Relaxed structures: BiSbO4

Biaxial strain was applied to BiSbO4 in the (001) plane. Positive strain is tensile. Indices refer to the conventional cell of the ordered crystal (Cmmm). On the tetragonal axes of the simpler crystal in which Sb and Bi aren't told apart, (001) is of the type {001}. The atoms and the rest of the lattice relaxed, so that the only stress is the imposed one.

BiSbO4 (Cmmm), relaxed in PBEsol (VASP):
{"group": "Cmmm", "cell": {"a": 7.14, "b": 7.341, "c": 3.274}, "sites": [["Bi", "2a", 0, 0, 0], ["O", "4h", 0.2259, 0, 0.5], ["O", "4i", 0, 0.3255, 0], ["Sb", "2c", 0, 0.5, 0.5]]}

BiSbO4 (Cmmm), relaxed in rev-vdW-DF2 (Quantum ESPRESSO):
{"group": "Cmmm", "cell": {"a": 7.16, "b": 7.375, "c": 3.316}, "sites": [["Bi", "2a", 0, 0, 0], ["O", "4h", 0.225, 0, 0.5], ["O", "4i", 0, 0.3249, 0], ["Sb", "2c", 0, 0.5, 0.5]]}

BiSbO4 (Cmmm), relaxed in LDA (CP2K):
{"group": "Cmmm", "cell": {"a": 7.098, "b": 7.305, "c": 3.297}, "sites": [["Bi", "2a", 0, 0, 0], ["O", "4h", 0.2235, 0, 0.5], ["O", "4i", 0, 0.3247, 0], ["Sb", "2c", 0, 0.5, 0.5]]}

BiSbO4 (Cmmm), -1.6% biaxial strain in the (001) plane, relaxed in PBEsol (VASP):
{"group": "Cmmm", "cell": {"a": 7.026, "b": 7.223, "c": 3.316}, "sites": [["Bi", "2a", 0, 0, 0], ["O", "4h", 0.224, 0, 0.5], ["O", "4i", 0, 0.3253, 0], ["Sb", "2c", 0, 0.5, 0.5]]}

BiSbO4 (Cmmm), -1.6% biaxial strain in the (001) plane, relaxed in LDA (CP2K):
{"group": "Cmmm", "cell": {"a": 6.984, "b": 7.189, "c": 3.339}, "sites": [["Bi", "2a", 0, 0, 0], ["O", "4h", 0.2217, 0, 0.5], ["O", "4i", 0, 0.3245, 0], ["Sb", "2c", 0, 0.5, 0.5]]}

BiSbO4 (Cmmm), -0.8% biaxial strain in the (001) plane, relaxed in PBEsol (VASP):
{"group": "Cmmm", "cell": {"a": 7.083, "b": 7.282, "c": 3.294}, "sites": [["Bi", "2a", 0, 0, 0], ["O", "4h", 0.225, 0, 0.5], ["O", "4i", 0, 0.3253, 0], ["Sb", "2c", 0, 0.5, 0.5]]}

BiSbO4 (Cmmm), -0.8% biaxial strain in the (001) plane, relaxed in LDA (CP2K):
{"group": "Cmmm", "cell": {"a": 7.041, "b": 7.247, "c": 3.318}, "sites": [["Bi", "2a", 0, 0, 0], ["O", "4h", 0.2227, 0, 0.5], ["O", "4i", 0, 0.3245, 0], ["Sb", "2c", 0, 0.5, 0.5]]}

BiSbO4 (Cmmm), +0.8% biaxial strain in the (001) plane, relaxed in PBEsol (VASP):
{"group": "Cmmm", "cell": {"a": 7.197, "b": 7.4, "c": 3.256}, "sites": [["Bi", "2a", 0, 0, 0], ["O", "4h", 0.2267, 0, 0.5], ["O", "4i", 0, 0.3257, 0], ["Sb", "2c", 0, 0.5, 0.5]]}

BiSbO4 (Cmmm), +0.8% biaxial strain in the (001) plane, relaxed in LDA (CP2K):
{"group": "Cmmm", "cell": {"a": 7.155, "b": 7.364, "c": 3.278}, "sites": [["Bi", "2a", 0, 0, 0], ["O", "4h", 0.2243, 0, 0.5], ["O", "4i", 0, 0.3249, 0], ["Sb", "2c", 0, 0.5, 0.5]]}

BiSbO4 (Cmmm), +1.6% biaxial strain in the (001) plane, relaxed in PBEsol (VASP):
{"group": "Cmmm", "cell": {"a": 7.254, "b": 7.458, "c": 3.238}, "sites": [["Bi", "2a", 0, 0, 0], ["O", "4h", 0.2274, 0, 0.5], ["O", "4i", 0, 0.3261, 0], ["Sb", "2c", 0, 0.5, 0.5]]}

BiSbO4 (Cmmm), +1.6% biaxial strain in the (001) plane, relaxed in rev-vdW-DF2 (Quantum ESPRESSO):
{"group": "Cmmm", "cell": {"a": 7.274, "b": 7.493, "c": 3.28}, "sites": [["Bi", "2a", 0, 0, 0], ["O", "4h", 0.2264, 0, 0.5], ["O", "4i", 0, 0.3255, 0], ["Sb", "2c", 0, 0.5, 0.5]]}

BiSbO4 (Cmmm), +1.6% biaxial strain in the (001) plane, relaxed in LDA (CP2K):
{"group": "Cmmm", "cell": {"a": 7.212, "b": 7.422, "c": 3.261}, "sites": [["Bi", "2a", 0, 0, 0], ["O", "4h", 0.2249, 0, 0.5], ["O", "4i", 0, 0.3253, 0], ["Sb", "2c", 0, 0.5, 0.5]]}

BiSbO4 (Cmmm), +1.6% biaxial strain in the (001) plane, other dimensions held, relaxed in PBEsol (VASP):
{"group": "Cmmm", "cell": {"a": 7.254, "b": 7.458, "c": 3.274}, "sites": [["Bi", "2a", 0, 0, 0], ["O", "4h", 0.2268, 0, 0.5], ["O", "4i", 0, 0.3267, 0], ["Sb", "2c", 0, 0.5, 0.5]]}

BiSbO4 (Cmmm), +1.6% biaxial strain in the (001) plane, other dimensions held, relaxed in LDA (CP2K):
{"group": "Cmmm", "cell": {"a": 7.212, "b": 7.422, "c": 3.297}, "sites": [["Bi", "2a", 0, 0, 0], ["O", "4h", 0.2243, 0, 0.5], ["O", "4i", 0, 0.3257, 0], ["Sb", "2c", 0, 0.5, 0.5]]}
